Relaxed structures: HfFeP

Films of HfFeP with (100) faces were cut to different thicknesses. Each has the bulk's composition, and bare surfaces. The in-plane lattice was held at the bulk's, and all atoms relaxed.

The (100) surface of HfFeP (Pnma), 6.2 Å film, relaxed in r2SCAN:
12
Lattice="3.7154 0 0 0 6.9691 0 0 0 18.791" pbc="T T F"
P 0.929 0.459 6.598
Fe 2.787 6.671 7.274
Hf 2.787 2.204 7.665
Hf 0.929 4.956 7.865
Fe 0.929 0.44 8.953
P 0.929 2.694 9.404
P 2.787 6.178 9.387
Fe 2.787 3.924 9.838
Hf 2.787 1.471 10.926
Hf 0.929 5.688 11.126
Fe 0.929 3.186 11.517
P 2.787 3.944 12.193

The (100) surface of HfFeP (Pnma), 6.2 Å film, relaxed in PBEsol:
12
Lattice="3.6957 0 0 0 6.9502 0 0 0 18.791" pbc="T T F"
P 0.924 0.476 6.613
Fe 2.772 6.641 7.287
Hf 2.772 2.199 7.661
Hf 0.924 4.931 7.879
Fe 0.924 0.445 8.951
P 0.924 2.684 9.394
P 2.772 6.159 9.397
Fe 2.772 3.92 9.84
Hf 2.772 1.456 10.912
Hf 0.924 5.674 11.13
Fe 0.924 3.166 11.504
P 2.772 3.951 12.178

The (100) surface of HfFeP (Pnma), 9.3 Å film, relaxed in r2SCAN:
18
Lattice="3.7154 0 0 0 6.9691 0 0 0 21.8817" pbc="T T F"
P 0.929 0.46 6.591
Fe 2.787 6.592 7.208
Hf 2.787 2.182 7.669
Hf 0.929 4.875 7.793
Fe 0.929 0.395 8.91
P 2.787 6.074 9.274
P 0.929 2.756 9.486
Fe 2.787 3.914 10.038
Hf 2.787 1.344 10.793
Hf 0.929 5.625 11.089
Fe 0.929 3.055 11.844
P 2.787 4.213 12.396
P 0.929 0.895 12.607
Fe 2.787 6.574 12.971
Hf 2.787 2.094 14.088
Hf 0.929 4.787 14.213
Fe 0.929 0.377 14.673
P 2.787 6.509 15.291

The (100) surface of HfFeP (Pnma), 9.3 Å film, relaxed in PBEsol:
18
Lattice="3.6957 0 0 0 6.9502 0 0 0 21.8817" pbc="T T F"
P 0.924 0.474 6.606
Fe 2.772 6.564 7.224
Hf 2.772 2.173 7.69
Hf 0.924 4.846 7.818
Fe 0.924 0.405 8.907
P 2.772 6.058 9.29
P 0.924 2.735 9.496
Fe 2.772 3.9 10.038
Hf 2.772 1.331 10.79
Hf 0.924 5.62 11.092
Fe 0.924 3.05 11.844
P 2.772 4.215 12.386
P 0.924 0.892 12.591
Fe 2.772 6.546 12.975
Hf 2.772 2.104 14.064
Hf 0.924 4.777 14.191
Fe 0.924 0.386 14.658
P 2.772 6.477 15.276

The (100) surface of HfFeP (Pnma), 12.4 Å film, relaxed in r2SCAN:
24
Lattice="3.7154 0 0 0 6.9691 0 0 0 24.9725" pbc="T T F"
P 0.929 0.48 6.569
Fe 2.787 6.617 7.194
Hf 2.787 2.2 7.664
Hf 0.929 4.899 7.79
Fe 0.929 0.439 8.885
P 2.787 6.104 9.262
P 0.929 2.76 9.482
Fe 2.787 3.939 10.027
Hf 2.787 1.35 10.805
Hf 0.929 5.676 11.052
Fe 0.929 3.072 11.852
P 2.787 4.279 12.296
P 0.929 0.795 12.677
Fe 2.787 6.557 13.12
Hf 2.787 2.191 13.921
Hf 0.929 4.834 14.167
Fe 0.929 0.454 14.945
P 2.787 6.245 15.491
P 0.929 2.619 15.711
Fe 2.787 3.924 16.088
Hf 2.787 1.414 17.183
Hf 0.929 5.684 17.309
Fe 0.929 3.133 17.778
P 2.787 3.964 18.404

The (100) surface of HfFeP (Pnma), 12.4 Å film, relaxed in PBEsol:
24
Lattice="3.6957 0 0 0 6.9502 0 0 0 24.9725" pbc="T T F"
P 0.924 0.501 6.592
Fe 2.772 6.592 7.215
Hf 2.772 2.193 7.703
Hf 0.924 4.869 7.828
Fe 0.924 0.444 8.889
P 2.772 6.092 9.285
P 0.924 2.738 9.507
Fe 2.772 3.927 10.025
Hf 2.772 1.334 10.818
Hf 0.924 5.672 11.068
Fe 0.924 3.065 11.851
P 2.772 4.276 12.296
P 0.924 0.801 12.676
Fe 2.772 6.54 13.121
Hf 2.772 2.197 13.905
Hf 0.924 4.809 14.154
Fe 0.924 0.452 14.947
P 2.772 6.213 15.465
P 0.924 2.617 15.687
Fe 2.772 3.919 16.083
Hf 2.772 1.394 17.144
Hf 0.924 5.668 17.27
Fe 0.924 3.117 17.758
P 2.772 3.976 18.381

The (100) surface of HfFeP (Pnma), 15.5 Å film, relaxed in r2SCAN:
30
Lattice="3.7154 0 0 0 6.9691 0 0 0 28.0632" pbc="T T F"
P 0.929 0.441 6.56
Fe 2.787 6.587 7.186
Hf 2.787 2.166 7.659
Hf 0.929 4.87 7.78
Fe 0.929 0.403 8.882
P 2.787 6.077 9.255
P 0.929 2.732 9.467
Fe 2.787 3.911 10.006
Hf 2.787 1.33 10.804
Hf 0.929 5.649 11.049
Fe 0.929 3.034 11.812
P 2.787 4.237 12.287
P 0.929 0.805 12.687
Fe 2.787 6.547 13.102
Hf 2.787 2.201 13.944
Hf 0.929 4.768 14.119
Fe 0.929 0.422 14.961
P 2.787 6.164 15.377
P 0.929 2.732 15.776
Fe 2.787 3.935 16.252
Hf 2.787 1.32 17.014
Hf 0.929 5.639 17.26
Fe 0.929 3.058 18.057
P 2.787 4.237 18.596
P 0.929 0.892 18.809
Fe 2.787 6.566 19.181
Hf 2.787 2.099 20.283
Hf 0.929 4.803 20.404
Fe 0.929 0.382 20.878
P 2.787 6.528 21.504

The (100) surface of HfFeP (Pnma), 15.5 Å film, relaxed in PBEsol:
30
Lattice="3.6957 0 0 0 6.9502 0 0 0 28.0632" pbc="T T F"
P 0.924 0.46 6.589
Fe 2.772 6.562 7.217
Hf 2.772 2.158 7.706
Hf 0.924 4.842 7.829
Fe 0.924 0.414 8.89
P 2.772 6.068 9.288
P 0.924 2.71 9.504
Fe 2.772 3.9 10.018
Hf 2.772 1.314 10.825
Hf 0.924 5.65 11.073
Fe 0.924 3.038 11.832
P 2.772 4.243 12.294
P 0.924 0.805 12.687
Fe 2.772 6.522 13.11
Hf 2.772 2.198 13.935
Hf 0.924 4.752 14.128
Fe 0.924 0.428 14.953
P 2.772 6.145 15.376
P 0.924 2.707 15.769
Fe 2.772 3.912 16.231
Hf 2.772 1.301 16.99
Hf 0.924 5.637 17.238
Fe 0.924 3.051 18.046
P 2.772 4.24 18.56
P 0.924 0.882 18.775
Fe 2.772 6.536 19.173
Hf 2.772 2.109 20.235
Hf 0.924 4.792 20.358
Fe 0.924 0.388 20.847
P 2.772 6.49 21.474
